Relaxed structures from a DFT study of interstitial As in SiC (F-43m)

They can include metastable forms and reference structures, such as a clean host or a free molecule. Learned potentials proposed many of the starting structures, and made any amorphous part.

A periodic cell (AsC36Si36, charge +1), relaxed in r2SCAN:
73
Lattice="0 -4.3567 8.7134 8.7134 0 4.3567 -4.3567 8.7134 0" pbc="T T T"
C 1.081 1.071 1.027
C -1.052 3.391 1.176
Si 2.216 0.019 2.113
Si 0.018 2.198 2.137
Si 0.051 6.513 2.138
Si -2.161 4.399 2.22
C 1.12 -1.053 3.192
C -1.071 1.121 3.194
C 3.307 1.085 3.221
C 1.12 3.255 3.234
C 3.275 5.444 3.246
C -1.031 5.464 3.242
C 1.123 7.597 3.222
Si 0.028 0.063 4.249
Si -2 6.701 4.186
Si 4.441 0.031 4.293
Si 2.214 2.171 4.308
Si 0.026 4.34 4.326
Si 4.347 4.377 4.347
Si 2.193 6.515 4.338
Si 6.485 2.406 4.537
Si 4.421 8.486 4.454
C 3.356 -1.053 5.399
C 1.131 1.072 5.384
C 5.496 1.097 5.413
C -1.044 3.21 5.412
C 3.284 3.249 5.412
C 1.093 5.421 5.405
As -3.315 5.432 5.47
C 5.463 5.42 5.46
C 3.27 7.527 5.517
Si -0.14 -1.747 6.528
Si 2.235 0.004 6.464
Si 6.564 -0.011 6.513
Si 0.044 2.124 6.489
Si 4.372 2.137 6.481
Si 2.164 4.325 6.473
Si 0.034 6.52 6.494
Si 4.377 6.483 6.554
Si -1.997 4.159 6.699
C 5.459 -1.105 7.582
C 1.148 -1.01 7.616
C -1.052 1.047 7.592
C 3.3 1.043 7.551
C 1.105 3.224 7.579
C 5.467 3.214 7.557
C -1.018 5.425 7.635
C 3.24 5.395 7.572
C -3.199 3.124 7.652
Si 4.195 4.135 8.512
Si 2.173 2.065 8.615
Si 2.188 -2.198 8.67
Si 6.554 -2.182 8.661
Si 0.031 0.023 8.729
Si 4.369 -0.029 8.668
Si -2.12 2.093 8.732
Si 6.547 2.157 8.674
Si 0.068 4.335 8.704
C 7.577 -0.935 9.637
C 3.251 3.076 9.662
C 5.527 -3.289 9.789
C 3.294 -1.116 9.769
C 1.12 1.068 9.777
C 5.441 1.083 9.75
C -1.044 3.247 9.774
Si 2.214 4.16 10.704
Si 6.508 0.04 10.847
Si 4.371 2.129 10.849
Si 4.407 -2.188 10.873
Si 2.209 -0.019 10.864
C 7.767 -3.924 11.856
C 5.429 -1.038 11.969
C 7.571 -2.601 12.053

A periodic cell (AsC36Si36, charge +1, atomic moments summing to 1.1 μB), relaxed in r2SCAN:
73
Lattice="0 -4.3567 8.7134 8.7134 0 4.3567 -4.3567 8.7134 0" pbc="T T T"
Si -4.213 8.49 0.043
C 1.102 1.074 1.016
C -1.075 3.344 1.136
Si 2.218 0.017 2.114
Si 0.011 2.182 2.122
Si 0.032 6.502 2.144
Si -2.17 4.374 2.202
C 1.117 -1.056 3.195
C -1.068 1.108 3.198
C 3.3 1.089 3.221
C 1.114 3.251 3.22
C -1.046 5.44 3.233
C 3.259 5.463 3.24
C 1.073 7.577 3.24
Si -2.003 6.69 4.19
Si 4.416 0.026 4.299
Si 0.028 0.052 4.269
Si 2.207 2.175 4.306
Si 0.028 4.334 4.32
Si 4.324 4.4 4.341
Si 2.184 6.523 4.333
Si 6.41 2.402 4.463
C 3.349 -1.058 5.406
C 1.138 1.071 5.39
C 5.475 1.099 5.404
C -1.028 3.201 5.407
C 3.275 3.259 5.411
C 1.094 5.422 5.402
As -3.309 5.431 5.488
C 5.462 5.418 5.456
C 3.289 7.557 5.468
Si 2.25 0.016 6.476
Si 6.572 -0.003 6.492
Si 0.053 2.119 6.495
Si 4.368 2.147 6.481
Si 2.162 4.331 6.476
Si 0.042 6.52 6.496
Si 4.377 6.496 6.536
Si -0.085 -1.747 6.593
Si -1.97 4.146 6.694
C 5.475 -1.102 7.581
C 1.192 -0.988 7.636
C -1.035 1.031 7.596
C 3.308 1.062 7.561
C -3.152 3.09 7.64
C 1.107 3.228 7.586
C 5.46 3.217 7.563
C -1.007 5.423 7.637
C 3.24 5.41 7.568
Si 4.188 4.15 8.522
Si 2.174 2.077 8.631
Si 2.213 -2.189 8.673
Si 6.561 -2.183 8.682
Si 0.037 0.011 8.734
Si 4.381 -0.021 8.665
Si -2.102 2.073 8.731
Si 6.55 2.156 8.671
Si 0.069 4.333 8.714
C 7.596 -0.959 9.685
C 5.449 1.087 9.746
C 3.241 3.105 9.691
C 5.519 -3.288 9.809
C 3.3 -1.105 9.765
C 1.113 1.07 9.784
C -1.046 3.241 9.777
Si 4.377 2.131 10.849
Si 2.159 4.149 10.767
Si 4.394 -2.173 10.873
Si 2.207 -0.014 10.861
Si 6.507 0.044 10.853
C 7.792 -3.939 11.85
C 7.52 -2.603 12.013
C 5.378 -0.992 11.957

A periodic cell (AsC36Si36, charge +3), relaxed in r2SCAN:
73
Lattice="0 -4.3567 8.7134 8.7134 0 4.3567 -4.3567 8.7134 0" pbc="T T T"
Si -4.17 8.478 0.109
C 1.109 1.079 1.027
C -1.058 3.313 1.113
Si 2.228 0.015 2.124
Si 0.021 2.172 2.144
Si 0.031 6.497 2.132
Si -2.173 4.37 2.195
C 1.116 -1.059 3.191
C -1.071 1.098 3.21
C 3.299 1.087 3.224
C 1.114 3.248 3.223
C -1.038 5.433 3.22
C 3.271 5.446 3.235
C 1.087 7.585 3.249
Si -1.988 6.699 4.174
Si 0.034 0.047 4.272
Si 4.406 0.03 4.306
Si 2.204 2.171 4.308
Si 0.032 4.33 4.319
Si 4.327 4.382 4.342
Si 2.187 6.501 4.33
Si 6.374 2.416 4.507
C 3.351 -1.056 5.407
C 1.135 1.064 5.396
C 5.477 1.096 5.405
C -1.026 3.202 5.408
C 3.277 3.252 5.41
C 1.094 5.423 5.398
C 5.463 5.414 5.443
C 3.277 7.57 5.449
As -3.272 5.412 5.453
Si -0.011 -1.734 6.529
Si 2.254 0.022 6.475
Si 6.564 -0.002 6.508
Si 0.055 2.124 6.494
Si 4.358 2.148 6.489
Si 2.159 4.33 6.469
Si 0.045 6.522 6.492
Si 4.383 6.492 6.531
Si -1.956 4.155 6.686
C 5.472 -1.1 7.582
C -1.047 1.048 7.596
C 3.306 1.066 7.577
C -3.182 3.132 7.63
C 1.111 3.233 7.587
C 5.46 3.214 7.56
C -1.009 5.43 7.632
C 3.236 5.418 7.556
C 1.179 -0.998 7.651
Si 4.191 4.163 8.503
Si 2.171 2.09 8.637
Si 2.227 -2.191 8.681
Si 6.551 -2.187 8.664
Si 0.036 0.03 8.73
Si 4.381 -0.021 8.671
Si -2.11 2.088 8.731
Si 6.552 2.157 8.677
Si 0.057 4.332 8.697
C 7.582 -0.983 9.704
C 3.253 3.143 9.717
C 5.502 -3.281 9.795
C 3.3 -1.105 9.766
C 1.119 1.073 9.785
C 5.449 1.089 9.752
C -1.048 3.245 9.775
Si 2.079 4.136 10.711
Si 4.375 -2.182 10.864
Si 2.206 -0.022 10.861
Si 6.511 0.052 10.853
Si 4.376 2.125 10.852
C 7.694 -3.893 11.93
C 5.408 -1.033 11.942
C 7.57 -2.628 12.021

A periodic cell (AsC36Si36, atomic moments summing to 0.5 μB), relaxed in r2SCAN:
73
Lattice="0 -4.3567 8.7134 8.7134 0 4.3567 -4.3567 8.7134 0" pbc="T T T"
Si -4.098 8.471 0.15
C 1.17 1.076 1.098
C -1.065 3.279 1.089
Si 0.028 2.172 2.137
Si 0.07 6.534 2.148
Si 2.262 0.013 2.159
Si -2.152 4.342 2.177
C 1.129 -1.063 3.208
C -1.062 1.109 3.209
C 3.327 1.1 3.244
C 1.12 3.259 3.226
C -1.026 5.438 3.213
C 3.261 5.478 3.243
C 1.11 7.638 3.242
Si -1.993 6.678 4.187
Si 0.024 0.04 4.279
Si 4.427 0.034 4.315
Si 2.214 2.176 4.312
Si 0.038 4.344 4.319
Si 4.332 4.405 4.332
Si 2.21 6.566 4.327
Si 6.426 2.337 4.375
C 3.341 -1.056 5.407
C 1.134 1.066 5.393
C 5.483 1.1 5.416
C -1.027 3.207 5.403
C 3.277 3.266 5.41
C 1.101 5.445 5.396
As -3.312 5.426 5.476
C 5.477 5.407 5.46
C 3.317 7.554 5.501
Si 2.211 -0.015 6.489
Si 6.579 0.003 6.5
Si 0.052 2.121 6.494
Si 4.365 2.143 6.481
Si 2.161 4.343 6.472
Si 0.031 6.529 6.494
Si -0.214 -1.852 6.602
Si 4.391 6.484 6.553
Si -1.982 4.143 6.691
C 1.121 -1.069 7.627
C 5.459 -1.082 7.57
C -1.022 1.026 7.595
C 3.276 1.065 7.569
C 1.097 3.237 7.572
C 5.46 3.213 7.556
C -1.035 5.425 7.614
C 3.235 5.416 7.565
C -3.11 3.067 7.669
Si 4.18 4.155 8.51
Si 2.167 2.122 8.647
Si 2.204 -2.202 8.677
Si 6.527 -2.174 8.661
Si 0.037 -0.012 8.72
Si 4.366 -0.003 8.667
Si -2.071 2.057 8.741
Si 6.547 2.162 8.672
Si 0.044 4.337 8.684
C 5.447 -3.276 9.726
C 7.572 -0.955 9.676
C 3.216 3.188 9.716
C 3.285 -1.091 9.757
C 1.113 1.073 9.777
C 5.428 1.117 9.753
C -1.032 3.241 9.786
Si 4.391 -2.164 10.849
Si 6.498 0.06 10.85
Si 2.195 4.347 10.839
Si 2.21 -0.001 10.862
Si 4.359 2.194 10.874
C 7.245 -2.837 11.763
C 5.375 -0.981 11.944
C 3.648 4.725 11.967

A periodic cell (AsC72Si72, charge +1, atomic moments summing to 1.1 μB), relaxed in r2SCAN:
145
Lattice="-8.7134 -6.535 6.535 -8.7134 -6.535 -6.535 8.7134 -6.535 6.535" pbc="T T T"
Si -8.695 -6.526 -6.508
C -9.785 -7.621 -5.443
Si -6.685 -6.294 -4.202
C -9.788 -9.794 -3.274
C -7.626 -7.604 -3.257
C -5.453 -5.337 -3.178
Si -8.679 -10.858 -2.183
Si -13.07 -10.815 -2.219
Si -10.88 -8.701 -2.191
Si -6.511 -8.704 -2.182
Si -4.374 -6.524 -2.182
C -14.219 -11.823 -1.155
C -9.766 -11.927 -1.083
C -11.971 -9.777 -1.096
C -7.602 -9.784 -1.094
C -3.269 -9.816 -1.083
C -9.799 -7.626 -1.091
C -5.435 -7.622 -1.09
C -3.277 -5.438 -1.094
Si -8.712 -13.066 0.007
Si -6.538 -10.898 -0.002
Si -2.171 -10.892 0.004
Si -10.852 -10.819 0.001
Si -8.696 -8.698 -0.009
Si -4.361 -8.722 -0.002
Si -0.03 -8.688 -0.001
Si -6.521 -6.536 0
Si -2.206 -6.535 -0.003
Si -0.031 -4.397 -0.004
Si -4.359 -4.343 0.002
Si -2.164 -2.173 0.002
Si -13.181 -12.61 0.108
C -9.767 -14.163 1.142
C -7.633 -11.98 1.09
C -3.255 -11.999 1.075
C 1.002 -11.865 1.107
C -9.775 -9.765 1.094
C -5.446 -9.818 1.086
C -1.127 -9.761 1.095
C -7.612 -7.627 1.076
C -3.294 -7.618 1.091
C 1.088 -7.622 1.082
C -1.112 -5.464 1.087
C -5.448 -5.434 1.092
C 1.044 -3.335 1.092
C -3.263 -3.249 1.075
C -14.279 -13.486 1.171
C -11.916 -11.831 1.154
Si -4.357 -10.938 2.143
Si -6.561 -8.729 2.146
Si -2.174 -4.323 2.148
Si -8.688 -15.259 2.222
Si -10.905 -13.066 2.185
Si -6.542 -13.087 2.163
Si -2.166 -13.07 2.176
Si -8.725 -10.893 2.175
Si -13.067 -10.808 2.247
Si -0.059 -10.823 2.197
Si -10.874 -8.696 2.196
Si -2.209 -8.694 2.173
Si 2.166 -8.698 2.194
Si -8.681 -6.557 2.19
Si -4.367 -6.526 2.169
Si 0.012 -6.534 2.159
Si 2.178 -4.381 2.187
Si 0.016 -2.173 2.168
C -5.45 -16.297 3.242
C -12.007 -14.176 3.246
C -5.446 -12.027 3.231
C -3.274 -9.848 3.232
C -5.49 -7.629 3.231
C -1.074 -7.618 3.245
C -3.275 -5.392 3.232
C -7.622 -14.154 3.279
C -3.257 -14.161 3.253
C -9.817 -11.98 3.268
C -1.094 -11.971 3.275
C -11.967 -9.755 3.307
C -7.627 -9.823 3.261
C 1.07 -9.775 3.29
C -9.776 -7.626 3.287
C 3.261 -7.622 3.284
C 1.086 -5.455 3.273
C 3.272 -3.338 3.324
Si -4.547 -8.908 4.189
Si -2.042 -6.371 4.22
Si -4.35 -13.088 4.342
Si -6.578 -10.998 4.301
Si -8.706 -17.427 4.371
Si -10.901 -15.26 4.362
Si -6.536 -15.23 4.358
Si -8.742 -13.085 4.354
Si -0.009 -13.064 4.374
Si -10.893 -10.883 4.365
Si -2.186 -10.911 4.366
Si 2.168 -10.828 4.416
Si -8.7 -8.724 4.364
Si -0.006 -8.7 4.376
Si 4.358 -8.688 4.387
Si -6.531 -6.529 4.37
Si 2.17 -6.54 4.369
Si 4.359 -4.405 4.401
C -7.656 -16.289 5.442
C -9.837 -14.156 5.443
C -5.438 -14.157 5.446
C -7.656 -12.021 5.439
C -3.256 -12.013 5.441
C -5.492 -9.974 5.362
C -9.783 -18.52 5.458
C 1.103 -11.986 5.455
C -9.795 -9.807 5.451
C -1.056 -9.849 5.457
C 3.263 -9.764 5.482
C -7.586 -7.642 5.477
As -3.345 -7.625 5.53
C 1.077 -7.621 5.461
C 5.459 -7.623 5.465
C 3.261 -5.473 5.47
Si -6.592 -8.932 6.436
Si -6.597 -17.341 6.542
Si -4.352 -15.236 6.541
Si -6.537 -13.079 6.53
Si -2.166 -13.089 6.543
Si -4.343 -10.956 6.527
Si 4.36 -6.549 6.542
Si 0.03 -10.932 6.554
Si 2.17 -8.702 6.556
Si -2.011 -8.908 6.733
C -5.33 -8.293 7.529
C -5.451 -16.315 7.639
C -3.261 -14.16 7.638
C -5.445 -11.997 7.631
C -1.05 -12.032 7.637
C 1.085 -9.807 7.637
C 3.263 -7.622 7.621
C -3.18 -9.977 7.679
Si -4.354 -13.082 8.732
Si 2.181 -10.886 8.721
Si 4.359 -8.696 8.695
Si -2.121 -11 8.768
Si -4.246 -8.934 8.79
C -3.257 -12.025 9.844
C 1.099 -11.982 9.815
C -1.086 -9.821 9.818
Si -2.158 -13.088 10.921

A periodic cell (AsC72Si72, charge +3), relaxed in r2SCAN:
145
Lattice="-8.7134 -6.535 6.535 -8.7134 -6.535 -6.535 8.7134 -6.535 6.535" pbc="T T T"
C -9.794 -7.62 -5.444
Si -8.72 -8.699 -4.359
Si -6.726 -6.278 -4.159
C -9.792 -9.791 -3.272
C -7.629 -7.604 -3.256
C -5.437 -5.369 -3.202
Si -8.676 -10.853 -2.183
Si -13.063 -10.818 -2.225
Si -10.886 -8.699 -2.19
Si -6.52 -8.695 -2.162
Si -4.362 -6.529 -2.159
Si -4.347 -10.937 -2.13
C -5.456 -11.996 -1.072
C -9.762 -11.927 -1.085
C -14.234 -11.848 -1.142
C -11.976 -9.784 -1.093
C -7.606 -9.779 -1.092
C -3.268 -9.812 -1.082
C -9.807 -7.625 -1.087
C -5.435 -7.62 -1.085
C -3.273 -5.437 -1.091
Si -8.701 -13.064 0.004
Si -0.009 -13.066 0.014
Si -13.111 -12.598 0.042
Si -6.539 -10.892 0
Si -2.174 -10.896 0.005
Si -10.846 -10.819 -0.007
Si -8.705 -8.697 -0.007
Si -4.358 -8.72 0.004
Si -0.021 -8.688 0.001
Si -6.524 -6.534 0.004
Si -2.198 -6.532 -0.001
Si -0.037 -4.394 -0.013
Si -4.359 -4.344 0.003
Si -2.175 -2.17 -0.001
C -9.759 -14.158 1.143
C -5.452 -14.155 1.086
C -7.63 -11.976 1.09
C -3.26 -11.997 1.075
C 1.028 -11.903 1.09
C -9.784 -9.772 1.097
C -5.448 -9.811 1.086
C -1.113 -9.775 1.09
C -7.625 -7.62 1.074
C -3.282 -7.618 1.091
C 1.093 -7.62 1.081
C -1.103 -5.453 1.09
C -5.447 -5.436 1.09
C 1.057 -3.312 1.105
C -3.267 -3.247 1.073
C -14.243 -13.514 1.169
C -11.926 -11.85 1.166
Si -4.359 -10.933 2.14
Si -6.569 -8.723 2.139
Si -2.176 -4.315 2.144
Si -8.677 -15.255 2.223
Si -4.356 -15.23 2.163
Si -10.881 -13.068 2.195
Si -6.542 -13.08 2.167
Si -2.177 -13.069 2.177
Si -8.723 -10.894 2.173
Si -13.065 -10.798 2.241
Si -0.057 -10.833 2.201
Si -10.881 -8.694 2.191
Si -2.199 -8.698 2.17
Si 2.168 -8.694 2.192
Si -8.694 -6.548 2.185
Si -4.363 -6.525 2.162
Si 0.019 -6.533 2.154
Si 2.176 -4.392 2.187
C -5.453 -16.305 3.249
C -5.445 -12.01 3.244
C -3.273 -9.845 3.23
C -5.493 -7.624 3.223
C -1.066 -7.619 3.239
C -3.272 -5.393 3.228
C -9.798 -16.348 3.282
C -11.993 -14.168 3.26
C -7.617 -14.151 3.283
C -3.263 -14.158 3.258
C -9.813 -11.977 3.273
C -1.096 -11.973 3.275
C -11.97 -9.757 3.304
C -7.631 -9.815 3.261
C 1.076 -9.785 3.282
C -9.788 -7.618 3.279
C 3.261 -7.62 3.281
C 1.086 -5.45 3.271
C 3.257 -3.315 3.31
Si -4.546 -8.897 4.166
Si -2.021 -6.358 4.2
Si -4.353 -13.083 4.346
Si -6.584 -10.983 4.305
Si -8.724 -8.724 4.344
Si -6.545 -6.533 4.345
Si -8.707 -17.425 4.369
Si -10.882 -15.262 4.379
Si -6.533 -15.229 4.36
Si -8.734 -13.082 4.356
Si -0.024 -13.059 4.386
Si -10.895 -10.882 4.364
Si -2.188 -10.906 4.366
Si 2.162 -10.835 4.414
Si 0.001 -8.699 4.373
Si 4.356 -8.687 4.382
Si 2.172 -6.537 4.366
C -7.653 -16.293 5.442
C -9.826 -14.151 5.448
C -5.438 -14.155 5.447
C -7.65 -12.009 5.444
C -3.261 -12.002 5.444
C -5.484 -9.929 5.389
C -9.799 -9.801 5.449
C -9.788 -18.517 5.454
C 1.102 -11.988 5.453
C -1.054 -9.846 5.455
C 3.267 -9.774 5.469
C -7.606 -7.633 5.461
As -3.311 -7.639 5.492
C 1.081 -7.62 5.456
C 5.453 -7.619 5.46
Si -6.672 -8.94 6.381
Si -6.592 -17.332 6.539
Si -4.353 -15.231 6.539
Si -6.535 -13.079 6.529
Si -2.174 -13.083 6.544
Si -4.348 -10.956 6.53
Si 4.358 -6.545 6.539
Si 0.033 -10.926 6.553
Si 2.171 -8.703 6.551
Si -1.989 -8.896 6.73
C -5.451 -16.317 7.637
C -3.266 -14.157 7.636
C -5.446 -11.992 7.631
C -1.066 -12.012 7.633
C 1.088 -9.805 7.636
C -5.415 -8.242 7.607
C -3.208 -9.931 7.67
Si -4.356 -13.082 8.73
Si 2.182 -10.886 8.717
Si -2.127 -10.984 8.772
Si -4.197 -8.943 8.863
C -3.263 -12.012 9.837
C 1.093 -11.978 9.81
Si -2.167 -13.084 10.917

A periodic cell (AsC72Si72, charge +5), relaxed in r2SCAN:
145
Lattice="-8.7134 -6.535 6.535 -8.7134 -6.535 -6.535 8.7134 -6.535 6.535" pbc="T T T"
C -9.805 -7.626 -5.386
Si -8.683 -8.737 -4.307
Si -6.513 -6.551 -4.338
C -9.804 -9.803 -3.263
C -5.456 -9.795 -3.273
C -7.617 -7.617 -3.261
C -5.44 -5.433 -3.257
Si -4.38 -10.86 -2.175
Si -10.892 -8.713 -2.175
Si -6.533 -8.715 -2.173
Si -4.375 -6.565 -2.18
C -14.151 -11.973 -1.085
C -11.982 -9.801 -1.092
C -7.617 -9.809 -1.095
C -3.271 -9.795 -1.094
C -9.801 -7.625 -1.093
C -5.455 -7.628 -1.083
C -3.29 -5.476 -1.069
As 0.012 -13.058 0.011
Si -4.4 -13.031 0.037
Si -10.895 -10.909 -0.032
Si -6.535 -10.889 0.002
Si -2.205 -10.84 0.029
Si -8.695 -8.71 -0.031
Si -4.358 -8.707 0.002
Si -0.002 -8.708 0
Si -2.174 -6.565 0.017
Si -6.538 -6.532 -0.003
Si -4.375 -4.371 0.012
Si 0.035 -4.398 0.036
Si -2.197 -2.195 0.198
C -14.149 -14.154 1.096
C -11.972 -11.971 1.096
C -7.621 -11.983 1.085
C -3.26 -11.987 1.082
C 1.116 -11.953 1.115
C -9.782 -9.822 1.056
C -5.439 -9.805 1.082
C -1.089 -9.795 1.093
C -7.632 -7.633 1.097
C -3.269 -7.628 1.093
C 1.08 -7.617 1.082
C -5.451 -5.449 1.091
C -1.1 -5.436 1.08
C -3.292 -3.29 1.125
C 1.083 -3.259 1.081
Si -10.895 -8.716 1.959
Si -13.103 -10.928 2.141
Si -4.381 -15.243 2.208
Si -10.897 -13.101 2.159
Si -6.535 -13.067 2.179
Si -2.205 -13.039 2.229
Si -8.7 -10.908 2.161
Si -4.362 -10.882 2.187
Si -0.02 -10.867 2.2
Si -6.502 -8.707 2.158
Si -2.181 -8.707 2.187
Si 2.144 -8.713 2.16
Si -4.35 -6.535 2.176
Si -0.004 -6.537 2.182
Si -2.175 -4.377 2.21
Si 2.18 -4.364 2.184
C -9.782 -12.012 3.246
C -7.588 -9.824 3.244
C 3.233 -7.602 3.245
C -9.805 -16.331 3.265
C -11.983 -14.159 3.269
C -7.618 -14.164 3.259
C -3.271 -14.163 3.273
C -5.44 -11.987 3.263
C -1.089 -11.974 3.273
C -11.952 -9.771 3.297
C -3.265 -9.803 3.265
C 1.086 -9.799 3.268
C -9.838 -7.657 3.305
C -5.439 -7.625 3.266
C -1.092 -7.621 3.265
C -3.27 -5.451 3.272
C 1.081 -5.44 3.262
Si -8.683 -17.375 4.331
Si -10.901 -8.72 4.347
Si -8.516 -8.729 4.338
Si -6.483 -6.504 4.331
Si -10.892 -15.243 4.356
Si -6.534 -15.241 4.352
Si -8.695 -13.1 4.358
Si -4.359 -13.067 4.36
Si -0.003 -13.067 4.36
Si -10.896 -11.11 4.352
Si -6.503 -10.911 4.361
Si -2.182 -10.881 4.361
Si 2.144 -10.906 4.356
Si -4.345 -8.713 4.357
Si -0.012 -8.709 4.359
Si 4.137 -8.715 4.352
Si -2.178 -6.54 4.357
Si 2.144 -6.518 4.362
Si -4.351 -4.353 4.351
Si -0.001 -4.361 4.362
C -9.804 -18.455 5.443
C -9.801 -14.161 5.444
C -5.455 -14.152 5.44
C -7.633 -11.971 5.435
C -3.27 -11.976 5.44
C -9.838 -9.763 5.41
C -5.441 -9.803 5.443
C -1.093 -9.802 5.447
C 5.483 -7.658 5.41
C -7.564 -7.626 5.443
C -3.267 -7.621 5.447
C 1.083 -7.622 5.445
C -1.089 -5.451 5.44
C 3.273 -5.454 5.435
C -7.617 -16.33 5.45
C 1.08 -11.985 5.45
C 3.233 -9.821 5.465
Si -6.513 -17.404 6.519
Si -4.373 -15.248 6.501
Si -6.538 -13.071 6.535
Si -2.173 -13.052 6.502
Si -4.35 -10.892 6.533
Si -0.004 -10.885 6.529
Si -2.179 -8.712 6.528
Si 2.143 -8.707 6.55
Si -4.349 -6.538 6.53
Si -0.007 -6.535 6.533
Si -6.482 -8.737 6.565
C -5.437 -16.324 7.635
C -3.289 -14.137 7.591
C -5.45 -11.978 7.62
C -1.1 -11.988 7.631
C -3.27 -9.797 7.617
C 1.079 -9.805 7.628
C -1.09 -7.627 7.617
C 3.273 -7.633 7.614
Si -4.374 -13.056 8.697
Si 0.036 -13.031 8.67
Si -2.175 -10.858 8.691
Si 2.18 -10.883 8.704
Si -4.349 -8.718 8.717
Si -0.003 -8.707 8.707
C 1.083 -11.987 9.809
C -3.292 -11.944 9.78
C 3.258 -9.807 9.808
Si -2.196 -12.87 10.873

A periodic cell (AsC72Si72, atomic moments summing to 0.5 μB), relaxed in r2SCAN:
145
Lattice="-8.7134 -6.535 6.535 -8.7134 -6.535 -6.535 8.7134 -6.535 6.535" pbc="T T T"
C -9.788 -7.621 -5.443
Si -8.698 -8.701 -4.361
Si -6.672 -6.379 -4.297
C -9.793 -9.791 -3.266
C -5.416 -9.881 -3.166
C -7.624 -7.613 -3.245
C -5.455 -5.418 -3.226
Si -8.681 -10.859 -2.18
Si -13.082 -10.831 -2.212
Si -10.889 -8.708 -2.181
Si -6.506 -8.708 -2.17
Si -8.719 -6.538 -2.162
Si -4.36 -6.542 -2.169
Si -4.341 -10.952 -2.111
C -14.239 -11.834 -1.168
C -9.769 -11.937 -1.083
C -11.985 -9.791 -1.091
C -7.606 -9.789 -1.087
C -3.254 -9.819 -1.064
C -9.81 -7.627 -1.087
C -5.43 -7.628 -1.078
C -3.275 -5.439 -1.086
Si -17.414 -13.068 0.001
Si -8.711 -13.072 0.007
Si -10.899 -10.872 0.003
Si -6.537 -10.902 0.003
Si -2.164 -10.9 0.013
Si -8.718 -8.716 -0.007
Si -4.351 -8.723 0.007
Si -0.008 -8.688 0.015
Si -6.525 -6.546 0.001
Si -2.185 -6.523 0.006
Si 0 -4.35 0.004
Si -4.36 -4.346 0.001
Si -2.163 -2.177 0.002
Si -13.316 -12.734 0.116
C -14.566 -13.734 0.903
C -9.764 -14.167 1.145
C -7.635 -11.985 1.091
C -3.255 -12.006 1.081
C -11.993 -11.927 1.142
C 0.997 -11.871 1.095
C -9.812 -9.799 1.087
C -5.443 -9.82 1.087
C -1.116 -9.765 1.098
C -7.621 -7.643 1.073
C -3.28 -7.611 1.093
C 1.105 -7.615 1.09
C -5.45 -5.438 1.09
C -1.088 -5.44 1.091
C -3.265 -3.251 1.079
C 1.075 -3.266 1.096
Si -4.354 -10.937 2.148
Si -6.564 -8.735 2.146
Si -8.683 -15.259 2.225
Si -4.357 -15.234 2.167
Si -10.909 -13.086 2.196
Si -6.54 -13.08 2.172
Si -2.165 -13.075 2.181
Si -13.084 -10.851 2.228
Si -8.734 -10.9 2.172
Si -0.05 -10.837 2.192
Si -10.901 -8.708 2.179
Si -2.198 -8.695 2.173
Si 2.175 -8.701 2.194
Si -8.691 -6.57 2.182
Si -4.367 -6.527 2.17
Si 0.029 -6.522 2.161
Si -2.17 -4.32 2.153
Si 2.202 -4.332 2.182
C -5.453 -16.303 3.244
C -5.449 -12.009 3.249
C -7.643 -9.824 3.246
C -3.268 -9.845 3.226
C -5.494 -7.624 3.219
C -1.061 -7.616 3.24
C -3.274 -5.395 3.231
C -9.783 -16.358 3.297
C -11.936 -14.179 3.33
C -7.619 -14.15 3.284
C -3.262 -14.16 3.263
C -9.819 -11.985 3.269
C -1.092 -11.975 3.279
C -11.984 -9.78 3.291
C 1.081 -9.789 3.284
C -9.809 -7.637 3.256
C 3.264 -7.618 3.282
C 1.099 -5.435 3.27
Si -4.547 -8.898 4.178
Si -2.041 -6.378 4.217
Si -6.574 -10.945 4.322
Si -8.73 -8.727 4.331
Si -6.564 -6.534 4.349
Si -8.702 -17.433 4.374
Si -10.856 -15.262 4.407
Si -6.535 -15.23 4.361
Si -8.729 -13.072 4.364
Si -4.353 -13.074 4.353
Si -10.896 -10.887 4.363
Si -2.188 -10.909 4.367
Si 2.175 -10.873 4.385
Si 0.004 -8.708 4.37
Si 4.356 -8.7 4.375
Si 2.175 -6.532 4.366
C -7.651 -16.292 5.445
C -5.441 -14.153 5.448
C -7.644 -11.997 5.446
C -5.508 -9.883 5.382
C -9.802 -9.808 5.443
C -7.663 -7.641 5.392
C -9.802 -14.149 5.471
C -3.272 -11.986 5.452
C 1.105 -11.996 5.453
C -1.05 -9.85 5.453
C 3.261 -9.786 5.461
As -3.338 -7.63 5.523
C 1.081 -7.621 5.455
C 5.455 -7.635 5.462
C 3.267 -5.482 5.483
Si -6.596 -17.352 6.541
Si -4.362 -15.239 6.54
Si -6.528 -13.061 6.535
Si -2.179 -13.078 6.54
Si -4.358 -10.888 6.549
Si 0.034 -10.936 6.548
Si -6.55 -8.732 6.513
Si 2.172 -8.71 6.545
Si 4.362 -6.56 6.548
Si -2.006 -8.914 6.739
C -5.454 -16.321 7.638
C -3.276 -14.157 7.628
C -5.443 -11.973 7.633
C -1.041 -12.042 7.631
C 1.086 -9.806 7.631
C 3.26 -7.629 7.624
C -3.13 -9.997 7.707
C -5.126 -8.382 7.66
Si -4.357 -13.069 8.726
Si 2.177 -10.887 8.716
Si -2.093 -11.018 8.779
Si -4.125 -8.962 8.908
C -3.254 -12.028 9.848
C 1.086 -11.98 9.795
Si -2.163 -13.098 10.914
C -1.081 -11.986 11.986
